Relaxed structures: SrBi2O4

In SrBi2O4, one Bi atom in 8 (site 1 of 2) was replaced by Sc, Lu or Re. All runs used one cell of 28 atoms, in which the atoms and the lattice relaxed.

Sc substituting for Bi (site 1 of 2) in SrBi2O4 (C2/m), 1 in 8, relaxed in r2SCAN+rVV10:
28
Lattice="-0.5944 4.2957 6.1619 0.5763 4.2929 -6.1631 -9.4202 -2.1249 0.0193" pbc="T T T"
Bi -1.321 4.316 -5.155
O -7.235 2.164 -5.064
Sr -4.409 2.179 -4.67
O -5.67 4.246 -3.75
O -3.14 2.329 -2.479
Bi -1.232 2.154 -1.757
Bi -1.257 6.45 -1.749
Sr -4.44 0.124 -1.6
Sr -4.591 4.23 -1.566
O -0.761 4.307 -0.97
O -5.847 2.106 -0.891
O -5.668 6.515 -0.932
Sc -7.719 2.15 -0.606
O -8.021 0.075 -0.372
O -7.903 4.241 -0.366
O -1.738 2.181 0.321
O -1.762 6.434 0.339
O -3.883 0.036 0.789
O -3.728 4.286 0.751
Bi -1.735 4.303 1.047
O -7.8 2.153 1.393
Sr -5.059 2.136 1.563
Bi -8.165 -0.02 1.801
Bi -8.1 4.339 1.795
O -6.164 4.36 2.379
O -3.705 1.912 3.669
O -2.236 4.311 5.028
Bi -8.254 2.18 5.141

Sc substituting for Bi (site 1 of 2) in SrBi2O4 (C2/m), 1 in 8, relaxed in rVV10:
28
Lattice="-0.5533 4.3834 6.1902 0.5268 4.3747 -6.1883 -9.4792 -2.1577 -0.0565" pbc="T T T"
O -7.359 2.213 -5.161
Bi -1.417 4.406 -5.159
Sr -4.492 2.227 -4.729
O -5.781 4.326 -3.77
O -3.167 2.384 -2.553
Bi -1.226 2.202 -1.782
Bi -1.241 6.567 -1.764
Sr -4.492 0.18 -1.634
Sr -4.621 4.303 -1.607
O -0.713 4.392 -0.993
O -5.653 6.652 -1
O -5.86 2.165 -0.902
Sc -7.762 2.204 -0.663
O -8.056 0.095 -0.501
O -7.945 4.326 -0.481
O -1.742 2.229 0.343
O -1.769 6.56 0.371
O -3.796 4.372 0.747
O -3.959 0.043 0.765
Bi -1.771 4.389 1.074
O -7.891 2.204 1.355
Sr -5.103 2.186 1.568
Bi -8.243 -0.024 1.735
Bi -8.18 4.445 1.733
O -6.221 4.465 2.382
O -3.639 1.876 3.597
O -2.204 4.401 5.023
Bi -8.225 2.235 5.051

Lu substituting for Bi (site 1 of 2) in SrBi2O4 (C2/m), 1 in 8, relaxed in r2SCAN+rVV10:
28
Lattice="-0.5829 4.3153 6.1358 0.5676 4.3148 -6.1376 -9.5018 -2.14 -0.0164" pbc="T T T"
Bi -1.361 4.331 -5.133
O -7.285 2.171 -5.016
Sr -4.471 2.184 -4.659
O -5.722 4.287 -3.754
O -3.147 2.335 -2.512
Bi -1.259 2.144 -1.76
Bi -1.293 6.499 -1.758
Sr -4.462 0.109 -1.612
Sr -4.591 4.253 -1.591
O -0.824 4.325 -1.005
O -5.804 2.117 -0.93
O -5.717 6.536 -0.939
Lu -7.818 2.159 -0.743
O -8.098 0.027 -0.368
O -7.983 4.303 -0.363
O -1.772 2.186 0.317
O -1.768 6.468 0.334
O -3.755 4.319 0.735
O -3.913 0.018 0.788
Bi -1.763 4.323 1.027
O -7.888 2.162 1.354
Sr -5.093 2.147 1.512
Bi -8.215 -0.02 1.797
Bi -8.148 4.352 1.794
O -6.205 4.356 2.348
O -3.731 1.948 3.634
O -2.273 4.327 4.994
Bi -8.298 2.178 5.121

Lu substituting for Bi (site 1 of 2) in SrBi2O4 (C2/m), 1 in 8, relaxed in rVV10:
28
Lattice="-0.5054 4.4089 6.1373 0.4774 4.4004 -6.1349 -9.5447 -2.1706 -0.1516" pbc="T T T"
O -7.423 2.225 -5.144
Bi -1.523 4.428 -5.108
Sr -4.599 2.231 -4.717
O -5.898 4.37 -3.746
O -3.156 2.404 -2.623
Bi -1.253 2.189 -1.787
Bi -1.271 6.632 -1.771
Sr -4.498 0.171 -1.666
Sr -4.601 4.334 -1.657
O -5.769 2.185 -0.955
O -0.776 4.418 -1.035
O -5.668 6.681 -1.041
Lu -7.82 2.219 -0.868
O -8.099 0.043 -0.568
O -7.997 4.402 -0.543
O -1.788 2.238 0.329
O -1.789 6.604 0.359
O -3.831 4.414 0.718
O -4.013 0.026 0.751
Bi -1.806 4.418 1.043
O -7.971 2.218 1.255
Sr -5.135 2.209 1.5
Bi -8.294 -0.023 1.659
Bi -8.232 4.468 1.664
O -6.281 4.471 2.34
O -3.595 1.894 3.493
Bi -8.192 2.238 4.94
O -2.234 4.425 4.952

Re substituting for Bi (site 1 of 2) in SrBi2O4 (C2/m), 1 in 8, relaxed in r2SCAN+rVV10:
28
Lattice="-0.7365 4.2213 6.1841 0.7385 4.2209 -6.1832 -9.5967 -2.1131 0.229" pbc="T T T"
O -7.199 2.109 -5.018
Bi -1.139 4.213 -5.048
Sr -4.46 2.111 -4.528
O -5.618 4.322 -3.656
O -3.208 2.102 -2.382
Bi -1.281 2.156 -1.663
Bi -1.188 6.277 -1.656
Sr -4.358 4.289 -1.524
O -5.864 2.101 -0.955
O -1.73 4.229 -0.991
O -5.725 6.347 -0.801
Re -7.533 2.106 -0.409
O -7.964 0.184 -0.191
O -7.953 4.023 -0.192
O -1.665 2.117 0.467
O -1.555 6.322 0.477
O -3.885 -0.034 0.89
O -3.922 4.252 0.921
Bi -1.905 4.227 1.177
O -8.476 2.103 1.299
Sr -5.062 2.107 1.622
Bi -8.313 -0.064 2.027
Bi -8.314 4.278 2.02
O -6.361 4.111 2.536
O -3.839 2.116 3.743
Sr -5.062 4.153 4.631
Bi -8.468 2.136 5.236
O -2.278 4.213 5.185

Re substituting for Bi (site 1 of 2) in SrBi2O4 (C2/m), 1 in 8, relaxed in rVV10:
28
Lattice="-0.7534 4.3001 6.2316 0.7552 4.2993 -6.2304 -9.6949 -2.1521 0.2451" pbc="T T T"
O -7.331 2.149 -5.086
Bi -1.137 4.292 -5.055
Sr -4.502 2.149 -4.565
O -5.653 4.384 -3.674
O -3.258 2.137 -2.392
Bi -1.281 2.198 -1.675
Bi -1.184 6.393 -1.663
Sr -4.397 4.365 -1.525
O -1.746 4.308 -0.993
O -5.927 2.142 -0.945
O -5.775 6.464 -0.819
Re -7.632 2.144 -0.414
O -8.074 0.255 -0.245
O -8.069 4.027 -0.249
O -1.586 2.155 0.528
O -1.5 6.442 0.537
O -3.939 -0.022 0.904
O -3.974 4.32 0.946
Bi -1.917 4.304 1.223
O -8.583 2.142 1.327
Sr -5.115 2.146 1.662
Bi -8.418 -0.075 2.087
Bi -8.422 4.368 2.079
O -6.416 4.206 2.562
O -3.9 2.161 3.784
Sr -5.119 4.234 4.673
Bi -8.571 2.181 5.212
O -2.281 4.292 5.224
